Relaxed structures: CrNbS4

One point defect at a time was put into CrNbS4: S vacancy (next to 3 Cr); S vacancy (next to 3 Nb); Cr-on-Nb antisite. The perfect cell has 24 atoms. Its lattice was held, and the atoms relaxed.

A neutral S vacancy (next to 3 Cr) in CrNbS4 (P-6m2), 24-atom cell, spin-polarized, relaxed in rVV10 (doubtful):
{"group": "P3m1", "cell": {"a": 6.483, "c": 12.135}, "sites": [["Cr", "1c", "2/3", "1/3", 0.495], ["Cr", "3d", 0.1938, 0.3876, 0.4948], ["Nb", "1a", 0, 0, 0.9948], ["Nb", "3d", 0.0006, 0.5003, 0.9948], ["S", "1a", 0, 0, 0.4947], ["S", "1c", "2/3", "1/3", 0.128], ["S", "1c", "2/3", "1/3", 0.8617], ["S", "3d", 0.1667, 0.3334, 0.8613], ["S", "3d", 0.1667, 0.3334, 0.1284], ["S", "3d", 0.5034, 0.0068, 0.619], ["S", "3d", 0.5034, 0.0069, 0.3707]]}
